Relaxed structures: Sc4Ag2HgAl

In Sc4Ag2HgAl, a fraction x of the Ag atoms was replaced by Au. Every composition used one cell of 16 atoms with 4 of these sites, and the atoms and the lattice relaxed.

Sc4Ag2HgAl (C2/m), relaxed in r2SCAN:
{"group": "C2/m", "cell": {"a": 8.406, "b": 4.853, "c": 8.431, "beta": 109.41}, "sites": [["Ag", "4i", 0.2442, 0, 0.7331], ["Al", "2d", 0, 0.5, 0.5], ["Hg", "2a", 0, 0, 0], ["Sc", "4i", 0.1245, 0, 0.3736], ["Sc", "4i", 0.1248, 0.5, 0.8746]]}

Sc4Ag2HgAl (C2/m), relaxed in PBEsol:
{"group": "C2/m", "cell": {"a": 8.33, "b": 4.81, "c": 8.358, "beta": 109.4}, "sites": [["Ag", "4i", 0.2446, 0, 0.7342], ["Al", "2d", 0, 0.5, 0.5], ["Hg", "2a", 0, 0, 0], ["Sc", "4i", 0.1246, 0.5, 0.874], ["Sc", "4i", 0.1247, 0, 0.3742]]}

Sc4Ag2HgAl (C2/m), relaxed in HSE06:
{"group": "C2/m", "cell": {"a": 8.438, "b": 4.871, "c": 8.447, "beta": 109.44}, "sites": [["Ag", "4i", 0.2457, 0, 0.7375], ["Al", "2d", 0, 0.5, 0.5], ["Hg", "2a", 0, 0, 0], ["Sc", "4i", 0.1248, 0.5, 0.8744], ["Sc", "4i", 0.125, 0, 0.3749]]}

Sc8Ag3AuHg2Al2 (Cm), relaxed in PBEsol:
{"group": "Cm", "cell": {"a": 16.041, "b": 4.801, "c": 8.305, "beta": 100.04}, "sites": [["Ag", "2a", 0.1321, 0, 0.3783], ["Ag", "2a", 0.3644, 0.5, 0.624], ["Ag", "2a", 0.369, 0, 0.1201], ["Al", "2a", 0.25, 0.5, 0.2526], ["Al", "2a", 0.2525, 0, 0.7485], ["Au", "2a", 0.1386, 0.5, 0.8783], ["Hg", "2a", 0.4953, 0.5, 0.0043], ["Hg", "2a", 0.4992, 0, 0.4939], ["Sc", "2a", 0.0639, 0.5, 0.1822], ["Sc", "2a", 0.0641, 0, 0.6935], ["Sc", "2a", 0.1851, 0.5, 0.5636], ["Sc", "2a", 0.1861, 0, 0.0604], ["Sc", "2a", 0.3121, 0, 0.436], ["Sc", "2a", 0.3123, 0.5, 0.9389], ["Sc", "2a", 0.4367, 0.5, 0.3163], ["Sc", "2a", 0.4387, 0, 0.8091]]}

Sc8Ag3AuHg2Al2 (Cm), relaxed in HSE06:
{"group": "Cm", "cell": {"a": 16.193, "b": 4.861, "c": 8.411, "beta": 100.11}, "sites": [["Ag", "2a", 0.1288, 0.5, 0.8797], ["Ag", "2a", 0.1338, 0, 0.3749], ["Ag", "2a", 0.3695, 0.5, 0.6224], ["Al", "2a", 0.2474, 0.5, 0.2516], ["Al", "2a", 0.2502, 0, 0.7471], ["Au", "2a", 0.3628, 0, 0.1229], ["Hg", "2a", 0.0012, 0.5, 0.5061], ["Hg", "2a", 0.0051, 0, 0.9955], ["Sc", "2a", 0.0606, 0.5, 0.19], ["Sc", "2a", 0.0632, 0, 0.6841], ["Sc", "2a", 0.1884, 0.5, 0.564], ["Sc", "2a", 0.1885, 0, 0.0613], ["Sc", "2a", 0.3138, 0.5, 0.9403], ["Sc", "2a", 0.3146, 0, 0.4356], ["Sc", "2a", 0.4359, 0.5, 0.3068], ["Sc", "2a", 0.4362, 0, 0.8176]]}

Sc4AgAuHgAl (C2/m), relaxed in PBEsol:
{"group": "C2/m", "cell": {"a": 16.115, "b": 4.786, "c": 8.27, "beta": 100.07}, "sites": [["Ag", "4i", 0.1203, 0.5, 0.3701], ["Al", "2b", 0, 0.5, 0], ["Al", "2c", 0, 0, 0.5], ["Au", "4i", 0.1076, 0, 0.8721], ["Hg", "4i", 0.2463, 0, 0.2604], ["Sc", "4i", 0.0628, 0.5, 0.6877], ["Sc", "4i", 0.0649, 0, 0.1882], ["Sc", "4i", 0.1856, 0, 0.573], ["Sc", "4i", 0.1866, 0.5, 0.052]]}

Sc4AgAuHgAl (C2/m), relaxed in HSE06:
{"group": "C2/m", "cell": {"a": 16.25, "b": 4.846, "c": 8.374, "beta": 100.2}, "sites": [["Ag", "4i", 0.1226, 0, 0.8705], ["Al", "2b", 0, 0.5, 0], ["Al", "2c", 0, 0, 0.5], ["Au", "4i", 0.1085, 0.5, 0.3738], ["Hg", "4i", 0.2463, 0.5, 0.7604], ["Sc", "4i", 0.0625, 0, 0.1884], ["Sc", "4i", 0.0643, 0.5, 0.6877], ["Sc", "4i", 0.1856, 0.5, 0.0724], ["Sc", "4i", 0.187, 0, 0.5531]]}

Sc8AgAu3Hg2Al2 (Cm), relaxed in PBEsol:
{"group": "Cm", "cell": {"a": 16.108, "b": 4.777, "c": 8.257, "beta": 99.92}, "sites": [["Ag", "2a", 0.1331, 0.5, 0.879], ["Al", "2a", 0.2481, 0, 0.7518], ["Al", "2a", 0.2497, 0.5, 0.2475], ["Au", "2a", 0.1417, 0, 0.3805], ["Au", "2a", 0.3577, 0, 0.1202], ["Au", "2a", 0.3625, 0.5, 0.6183], ["Hg", "2a", 0.0009, 0.5, 0.5061], ["Hg", "2a", 0.0044, 0, 0.9959], ["Sc", "2a", 0.0631, 0.5, 0.1938], ["Sc", "2a", 0.0632, 0, 0.6813], ["Sc", "2a", 0.1858, 0, 0.0634], ["Sc", "2a", 0.1874, 0.5, 0.5616], ["Sc", "2a", 0.3149, 0.5, 0.937], ["Sc", "2a", 0.316, 0, 0.4396], ["Sc", "2a", 0.4355, 0, 0.8168], ["Sc", "2a", 0.4359, 0.5, 0.3072]]}

Sc8AgAu3Hg2Al2 (Cm), relaxed in HSE06:
{"group": "Cm", "cell": {"a": 16.214, "b": 4.834, "c": 8.365, "beta": 100.0}, "sites": [["Ag", "2a", 0.1311, 0.5, 0.8779], ["Al", "2a", 0.2478, 0, 0.7529], ["Al", "2a", 0.25, 0.5, 0.2466], ["Au", "2a", 0.1392, 0, 0.3794], ["Au", "2a", 0.3583, 0, 0.1216], ["Au", "2a", 0.3657, 0.5, 0.618], ["Hg", "2a", 0.0013, 0.5, 0.5064], ["Hg", "2a", 0.0046, 0, 0.996], ["Sc", "2a", 0.0627, 0, 0.6819], ["Sc", "2a", 0.0628, 0.5, 0.1931], ["Sc", "2a", 0.1863, 0, 0.0644], ["Sc", "2a", 0.1886, 0.5, 0.5612], ["Sc", "2a", 0.3148, 0.5, 0.9367], ["Sc", "2a", 0.3151, 0, 0.4397], ["Sc", "2a", 0.4354, 0, 0.8165], ["Sc", "2a", 0.4362, 0.5, 0.3075]]}

Sc4Au2HgAl (C2/m), relaxed in r2SCAN:
{"group": "C2/m", "cell": {"a": 8.297, "b": 4.802, "c": 8.492, "beta": 108.95}, "sites": [["Al", "2d", 0, 0.5, 0.5], ["Au", "4i", 0.2387, 0, 0.7138], ["Hg", "2a", 0, 0, 0], ["Sc", "4i", 0.1227, 0, 0.3689], ["Sc", "4i", 0.1239, 0.5, 0.8721]]}

Sc4Au2HgAl (C2/m), relaxed in PBEsol:
{"group": "C2/m", "cell": {"a": 8.237, "b": 4.764, "c": 8.409, "beta": 109.01}, "sites": [["Al", "2d", 0, 0.5, 0.5], ["Au", "4i", 0.2397, 0, 0.7173], ["Hg", "2a", 0, 0, 0], ["Sc", "4i", 0.1231, 0, 0.3697], ["Sc", "4i", 0.124, 0.5, 0.8722]]}

Sc4Au2HgAl (C2/m), relaxed in HSE06:
{"group": "C2/m", "cell": {"a": 8.351, "b": 4.816, "c": 8.465, "beta": 109.26}, "sites": [["Al", "2d", 0, 0.5, 0.5], ["Au", "4i", 0.2404, 0, 0.7213], ["Hg", "2a", 0, 0, 0], ["Sc", "4i", 0.1238, 0, 0.3713], ["Sc", "4i", 0.1242, 0.5, 0.8725]]}
